Relaxed structures: GaAlN2

The crystal structure of GaAlN2 was changed from R3m to P-4m2 or P3m1. The composition was held, and the atoms and the lattice relaxed within each structure's symmetry.

GaAlN2 (R3m), relaxed in LDA (GPAW):
{"group": "R3m", "cell": {"a": 3.136, "c": 15.366}, "sites": [["Al", "3a", 0, 0, 0.4997], ["Ga", "3a", 0, 0, 0.0004], ["N", "3a", 0, 0, 0.1284], ["N", "3a", 0, 0, 0.6216]]}

GaAlN2 (R3m), relaxed in TM (VASP):
{"group": "R3m", "cell": {"a": 3.138, "c": 15.367}, "sites": [["Al", "3a", 0, 0, 0.4996], ["Ga", "3a", 0, 0, 0.0002], ["N", "3a", 0, 0, 0.1281], ["N", "3a", 0, 0, 0.6221]]}

GaAlN2 (R3m), relaxed in MS2 (VASP):
{"group": "R3m", "cell": {"a": 3.126, "c": 15.311}, "sites": [["Al", "3a", 0, 0, 0.5003], ["Ga", "3a", 0, 0, 0.9998], ["N", "3a", 0, 0, 0.3774], ["N", "3a", 0, 0, 0.8725]]}

GaAlN2 (P-4m2), relaxed in MS2 (VASP):
{"group": "P-4m2", "cell": {"a": 3.131, "c": 4.405}, "sites": [["Al", "1c", 0.5, 0.5, 0.5], ["Ga", "1a", 0, 0, 0], ["N", "2g", 0, 0.5, 0.2601]]}

GaAlN2 (P3m1), relaxed in TM (VASP):
{"group": "P3m1", "cell": {"a": 3.145, "c": 5.102}, "sites": [["Al", "1a", 0, 0, 0.9994], ["Ga", "1c", "2/3", "1/3", 0.4971], ["N", "1a", 0, 0, 0.6287], ["N", "1c", "2/3", "1/3", 0.1112]]}

GaAlN2 (P3m1), relaxed in MS2 (VASP):
{"group": "P3m1", "cell": {"a": 3.137, "c": 5.068}, "sites": [["Al", "1a", 0, 0, 0.9998], ["Ga", "1c", "2/3", "1/3", 0.4978], ["N", "1a", 0, 0, 0.6266], ["N", "1c", "2/3", "1/3", 0.1122]]}
